Relaxed structures: KYO2

In KYO2, every Y atom was replaced by In, La or Lu. Each began in the structure of KYO2, and the atoms and the lattice relaxed within its symmetry.

KYO2 (P63/mmc), relaxed in optPBE-vdW (VASP):
{"group": "P6_3/mmc", "cell": {"a": 3.475, "c": 12.521}, "sites": [["K", "2c", "1/3", "2/3", 0.25], ["O", "4f", "1/3", "2/3", 0.5931], ["Y", "2a", 0, 0, 0]]}

KYO2 (P63/mmc), relaxed in PBE0 (our DFT code):
{"group": "P6_3/mmc", "cell": {"a": 3.449, "c": 12.438}, "sites": [["K", "2c", "1/3", "2/3", 0.25], ["O", "4f", "1/3", "2/3", 0.5924], ["Y", "2a", 0, 0, 0]]}

KInO2 (P63/mmc), relaxed in optPBE-vdW (VASP):
{"group": "P6_3/mmc", "cell": {"a": 3.359, "c": 12.345}, "sites": [["In", "2a", 0, 0, 0], ["K", "2c", "1/3", "2/3", 0.25], ["O", "4f", "1/3", "2/3", 0.594]]}

KInO2 (P63/mmc), relaxed in r2SCAN+D3(BJ)-ATM (our DFT code):
{"group": "P6_3/mmc", "cell": {"a": 3.297, "c": 12.182}, "sites": [["In", "2a", 0, 0, 0], ["K", "2c", "1/3", "2/3", 0.25], ["O", "4f", "1/3", "2/3", 0.5934]]}

KInO2 (P63/mmc), relaxed in PBE0 (our DFT code):
{"group": "P6_3/mmc", "cell": {"a": 3.303, "c": 12.237}, "sites": [["In", "2a", 0, 0, 0], ["K", "2c", "1/3", "2/3", 0.25], ["O", "4f", "1/3", "2/3", 0.5922]]}

KLaO2 (P63/mmc), relaxed in optPBE-vdW (VASP):
{"group": "P6_3/mmc", "cell": {"a": 3.724, "c": 12.646}, "sites": [["K", "2c", "1/3", "2/3", 0.25], ["La", "2a", 0, 0, 0], ["O", "4f", "1/3", "2/3", 0.5963]]}

KLaO2 (P63/mmc), relaxed in HSE06 (our DFT code):
{"group": "P6_3/mmc", "cell": {"a": 3.699, "c": 12.608}, "sites": [["K", "2c", "1/3", "2/3", 0.25], ["La", "2a", 0, 0, 0], ["O", "4f", "1/3", "2/3", 0.5952]]}

KLaO2 (P63/mmc), relaxed in PBE0 (our DFT code):
{"group": "P6_3/mmc", "cell": {"a": 3.7, "c": 12.604}, "sites": [["K", "2c", "1/3", "2/3", 0.25], ["La", "2a", 0, 0, 0], ["O", "4f", "1/3", "2/3", 0.5953]]}

KLuO2 (P63/mmc), relaxed in LDA (our DFT code):
{"group": "P6_3/mmc", "cell": {"a": 3.313, "c": 12.085}, "sites": [["K", "2c", "1/3", "2/3", 0.25], ["Lu", "2a", 0, 0, 0], ["O", "4f", "1/3", "2/3", 0.5934]]}

KLuO2 (P63/mmc), relaxed in optPBE-vdW (VASP):
{"group": "P6_3/mmc", "cell": {"a": 3.404, "c": 12.488}, "sites": [["K", "2c", "1/3", "2/3", 0.25], ["Lu", "2a", 0, 0, 0], ["O", "4f", "1/3", "2/3", 0.5924]]}

KLuO2 (P63/mmc), relaxed in PBE0 (our DFT code):
{"group": "P6_3/mmc", "cell": {"a": 3.383, "c": 12.402}, "sites": [["K", "2c", "1/3", "2/3", 0.25], ["Lu", "2a", 0, 0, 0], ["O", "4f", "1/3", "2/3", 0.5918]]}

KLuO2 (P63/mmc), held on the lattice of KYO2, relaxed in r2SCAN (our DFT code):
{"group": "P6_3/mmc", "cell": {"a": 3.451, "c": 12.424}, "sites": [["K", "2c", "1/3", "2/3", 0.25], ["Lu", "2a", 0, 0, 0], ["O", "4f", "1/3", "2/3", 0.5901]]}

KLuO2 (P63/mmc), held on the lattice of KYO2, relaxed in PBEsol (VASP):
{"group": "P6_3/mmc", "cell": {"a": 3.432, "c": 12.341}, "sites": [["K", "2c", "1/3", "2/3", 0.25], ["Lu", "2a", 0, 0, 0], ["O", "4f", "1/3", "2/3", 0.5909]]}

KLuO2 (P63/mmc), held on the lattice of KYO2, relaxed in LDA (our DFT code):
{"group": "P6_3/mmc", "cell": {"a": 3.396, "c": 12.113}, "sites": [["K", "2c", "1/3", "2/3", 0.25], ["Lu", "2a", 0, 0, 0], ["O", "4f", "1/3", "2/3", 0.5913]]}

KLuO2 (P63/mmc), held on the lattice of KYO2, relaxed in optPBE-vdW (VASP):
{"group": "P6_3/mmc", "cell": {"a": 3.475, "c": 12.521}, "sites": [["K", "2c", "1/3", "2/3", 0.25], ["Lu", "2a", 0, 0, 0], ["O", "4f", "1/3", "2/3", 0.5908]]}

KLuO2 (P63/mmc), held on the lattice of KYO2, relaxed in r2SCAN+D3(BJ)-ATM (our DFT code):
{"group": "P6_3/mmc", "cell": {"a": 3.442, "c": 12.37}, "sites": [["K", "2c", "1/3", "2/3", 0.25], ["Lu", "2a", 0, 0, 0], ["O", "4f", "1/3", "2/3", 0.5905]]}

KLuO2 (P63/mmc), held on the lattice of KYO2, relaxed in HSE06 (our DFT code):
{"group": "P6_3/mmc", "cell": {"a": 3.449, "c": 12.443}, "sites": [["K", "2c", "1/3", "2/3", 0.25], ["Lu", "2a", 0, 0, 0], ["O", "4f", "1/3", "2/3", 0.5902]]}

KLuO2 (P63/mmc), held on the lattice of KYO2, relaxed in PBE0 (our DFT code):
{"group": "P6_3/mmc", "cell": {"a": 3.449, "c": 12.438}, "sites": [["K", "2c", "1/3", "2/3", 0.25], ["Lu", "2a", 0, 0, 0], ["O", "4f", "1/3", "2/3", 0.5903]]}
